Relaxed structures: MgLa2Zn3In4

One point defect at a time was put into MgLa2Zn3In4: In-on-Zn antisite (4-fold site); In vacancy (site 1 of 3); Zn-on-In antisite (site 1 of 3). The perfect cell has 30 atoms. Its lattice was held, and the atoms relaxed.

MgLa2Zn3In4 (P-4m2), relaxed in r2SCAN:
{"group": "P-4m2", "cell": {"a": 4.525, "c": 11.541}, "sites": [["In", "1c", 0.5, 0.5, 0.5], ["In", "1d", 0, 0, 0.5], ["In", "2g", 0, 0.5, 0.1408], ["La", "2g", 0, 0.5, 0.7439], ["Mg", "1a", 0, 0, 0], ["Zn", "1b", 0.5, 0.5, 0], ["Zn", "2g", 0, 0.5, 0.3639]]}

MgLa2Zn3In4 (P-4m2), relaxed in PBEsol:
{"group": "P-4m2", "cell": {"a": 4.466, "c": 11.487}, "sites": [["In", "1c", 0.5, 0.5, 0.5], ["In", "1d", 0, 0, 0.5], ["In", "2g", 0, 0.5, 0.1417], ["La", "2g", 0, 0.5, 0.7431], ["Mg", "1a", 0, 0, 0], ["Zn", "1b", 0.5, 0.5, 0], ["Zn", "2g", 0, 0.5, 0.3635]]}

MgLa2Zn3In4 (P-4m2), relaxed in r2SCAN+D3(BJ)-ATM:
{"group": "P-4m2", "cell": {"a": 4.502, "c": 11.496}, "sites": [["In", "1c", 0.5, 0.5, 0.5], ["In", "1d", 0, 0, 0.5], ["In", "2g", 0, 0.5, 0.1407], ["La", "2g", 0, 0.5, 0.7442], ["Mg", "1a", 0, 0, 0], ["Zn", "1b", 0.5, 0.5, 0], ["Zn", "2g", 0, 0.5, 0.3638]]}

A neutral In-on-Zn antisite (4-fold site) in MgLa2Zn3In4 (P-4m2), 30-atom cell, relaxed in r2SCAN:
{"group": "C222", "cell": {"a": 6.399, "b": 19.198, "c": 11.541}, "sites": [["In", "2a", 0, 0, 0], ["In", "2c", 0, 0.5, 0.5], ["In", "2d", 0, 0, 0.5], ["In", "4h", 0, 0.167, 0.5], ["In", "4h", 0, 0.3334, 0.5], ["In", "4k", 0.25, 0.25, 0.8571], ["In", "8l", 0.2371, 0.4122, 0.1448], ["La", "4k", 0.25, 0.25, 0.2584], ["La", "8l", 0.2473, 0.0832, 0.7411], ["Mg", "2b", 0, 0.5, 0], ["Mg", "4g", 0, 0.1683, 0], ["Zn", "4g", 0, 0.3308, 0], ["Zn", "4k", 0.25, 0.25, 0.6352], ["Zn", "8l", 0.2492, 0.083, 0.3661]]}

A neutral In-on-Zn antisite (4-fold site) in MgLa2Zn3In4 (P-4m2), 30-atom cell, relaxed in PBEsol:
{"group": "C222", "cell": {"a": 6.316, "b": 18.949, "c": 11.487}, "sites": [["In", "2a", 0, 0, 0], ["In", "2c", 0, 0.5, 0.5], ["In", "2d", 0, 0, 0.5], ["In", "4h", 0, 0.167, 0.5], ["In", "4h", 0, 0.3335, 0.5], ["In", "4k", 0.25, 0.25, 0.856], ["In", "8l", 0.2365, 0.4121, 0.1456], ["La", "4k", 0.25, 0.25, 0.2592], ["La", "8l", 0.2467, 0.0831, 0.7408], ["Mg", "2b", 0, 0.5, 0], ["Mg", "4g", 0, 0.1683, 0], ["Zn", "4g", 0, 0.3307, 0], ["Zn", "4k", 0.25, 0.25, 0.6353], ["Zn", "8l", 0.2491, 0.083, 0.3658]]}

A neutral In-on-Zn antisite (4-fold site) in MgLa2Zn3In4 (P-4m2), 30-atom cell, relaxed in r2SCAN+D3(BJ)-ATM:
{"group": "C222", "cell": {"a": 6.367, "b": 19.102, "c": 11.496}, "sites": [["In", "2a", 0, 0, 0], ["In", "2c", 0, 0.5, 0.5], ["In", "2d", 0, 0, 0.5], ["In", "4h", 0, 0.167, 0.5], ["In", "4h", 0, 0.3334, 0.5], ["In", "4k", 0.25, 0.25, 0.8571], ["In", "8l", 0.2371, 0.4122, 0.1447], ["La", "4k", 0.25, 0.25, 0.2582], ["La", "8l", 0.2472, 0.0832, 0.7415], ["Mg", "2b", 0, 0.5, 0], ["Mg", "4g", 0, 0.1683, 0], ["Zn", "4g", 0, 0.3308, 0], ["Zn", "4k", 0.25, 0.25, 0.6353], ["Zn", "8l", 0.2492, 0.083, 0.366]]}

A neutral In vacancy (site 1 of 3) in MgLa2Zn3In4 (P-4m2), 30-atom cell, relaxed in r2SCAN:
{"group": "C222", "cell": {"a": 6.399, "b": 19.198, "c": 11.541}, "sites": [["In", "2c", 0, 0.5, 0.5], ["In", "4h", 0, 0.164, 0.5], ["In", "4h", 0, 0.331, 0.5], ["In", "4k", 0.25, 0.25, 0.8611], ["In", "8l", 0.2469, 0.0818, 0.147], ["La", "4k", 0.25, 0.25, 0.2565], ["La", "8l", 0.2468, 0.4156, 0.7398], ["Mg", "2b", 0, 0.5, 0], ["Mg", "4g", 0, 0.1637, 0], ["Zn", "2a", 0, 0, 0], ["Zn", "4g", 0, 0.3346, 0], ["Zn", "4k", 0.25, 0.25, 0.6362], ["Zn", "8l", 0.2448, 0.0809, 0.3732]]}

A neutral In vacancy (site 1 of 3) in MgLa2Zn3In4 (P-4m2), 30-atom cell, relaxed in PBEsol:
{"group": "C222", "cell": {"a": 6.316, "b": 18.949, "c": 11.487}, "sites": [["In", "2c", 0, 0.5, 0.5], ["In", "4h", 0, 0.1649, 0.5], ["In", "4h", 0, 0.3325, 0.5], ["In", "4k", 0.25, 0.25, 0.8604], ["In", "8l", 0.2469, 0.0818, 0.1487], ["La", "4k", 0.25, 0.25, 0.2578], ["La", "8l", 0.2456, 0.4152, 0.7398], ["Mg", "2b", 0, 0.5, 0], ["Mg", "4g", 0, 0.1633, 0], ["Zn", "2a", 0, 0, 0], ["Zn", "4g", 0, 0.335, 0], ["Zn", "4k", 0.25, 0.25, 0.6362], ["Zn", "8l", 0.2354, 0.078, 0.3744]]}

A neutral In vacancy (site 1 of 3) in MgLa2Zn3In4 (P-4m2), 30-atom cell, relaxed in r2SCAN+D3(BJ)-ATM:
{"group": "C222", "cell": {"a": 6.367, "b": 19.102, "c": 11.496}, "sites": [["In", "2c", 0, 0.5, 0.5], ["In", "4h", 0, 0.1642, 0.5], ["In", "4h", 0, 0.3313, 0.5], ["In", "4k", 0.25, 0.25, 0.8613], ["In", "8l", 0.247, 0.0818, 0.1471], ["La", "4k", 0.25, 0.25, 0.2563], ["La", "8l", 0.2467, 0.4156, 0.7399], ["Mg", "2b", 0, 0.5, 0], ["Mg", "4g", 0, 0.1636, 0], ["Zn", "2a", 0, 0, 0], ["Zn", "4g", 0, 0.3347, 0], ["Zn", "4k", 0.25, 0.25, 0.6364], ["Zn", "8l", 0.2429, 0.0804, 0.3735]]}

A neutral Zn-on-In antisite (site 1 of 3) in MgLa2Zn3In4 (P-4m2), 30-atom cell, relaxed in r2SCAN:
{"group": "C222", "cell": {"a": 6.399, "b": 19.198, "c": 11.541}, "sites": [["In", "2c", 0, 0.5, 0.5], ["In", "4h", 0, 0.1649, 0.5], ["In", "4h", 0, 0.3346, 0.5], ["In", "4k", 0.25, 0.25, 0.859], ["In", "8l", 0.2492, 0.4167, 0.1436], ["La", "4k", 0.25, 0.25, 0.2574], ["La", "8l", 0.2494, 0.0832, 0.7409], ["Mg", "2b", 0, 0.5, 0], ["Mg", "4g", 0, 0.1656, 0], ["Zn", "2a", 0, 0, 0], ["Zn", "2d", 0, 0, 0.5], ["Zn", "4g", 0, 0.3336, 0], ["Zn", "4k", 0.25, 0.25, 0.6343], ["Zn", "8l", 0.2361, 0.0781, 0.369]]}

A neutral Zn-on-In antisite (site 1 of 3) in MgLa2Zn3In4 (P-4m2), 30-atom cell, relaxed in PBEsol:
{"group": "C222", "cell": {"a": 6.316, "b": 18.949, "c": 11.487}, "sites": [["In", "2c", 0, 0.5, 0.5], ["In", "4h", 0, 0.1649, 0.5], ["In", "4h", 0, 0.3347, 0.5], ["In", "4k", 0.25, 0.25, 0.858], ["In", "8l", 0.2491, 0.4166, 0.1445], ["La", "4k", 0.25, 0.25, 0.2583], ["La", "8l", 0.2497, 0.0833, 0.7403], ["Mg", "2b", 0, 0.5, 0], ["Mg", "4g", 0, 0.1656, 0], ["Zn", "2a", 0, 0, 0], ["Zn", "2d", 0, 0, 0.5], ["Zn", "4g", 0, 0.3336, 0], ["Zn", "4k", 0.25, 0.25, 0.6345], ["Zn", "8l", 0.2357, 0.0779, 0.3686]]}

A neutral Zn-on-In antisite (site 1 of 3) in MgLa2Zn3In4 (P-4m2), 30-atom cell, relaxed in r2SCAN+D3(BJ)-ATM:
{"group": "C222", "cell": {"a": 6.367, "b": 19.102, "c": 11.496}, "sites": [["In", "2c", 0, 0.5, 0.5], ["In", "4h", 0, 0.1649, 0.5], ["In", "4h", 0, 0.3346, 0.5], ["In", "4k", 0.25, 0.25, 0.8591], ["In", "8l", 0.2492, 0.4167, 0.1435], ["La", "4k", 0.25, 0.25, 0.2572], ["La", "8l", 0.2495, 0.0832, 0.7413], ["Mg", "2b", 0, 0.5, 0], ["Mg", "4g", 0, 0.1656, 0], ["Zn", "2a", 0, 0, 0], ["Zn", "2d", 0, 0, 0.5], ["Zn", "4g", 0, 0.3336, 0], ["Zn", "4k", 0.25, 0.25, 0.6345], ["Zn", "8l", 0.2362, 0.0781, 0.3688]]}
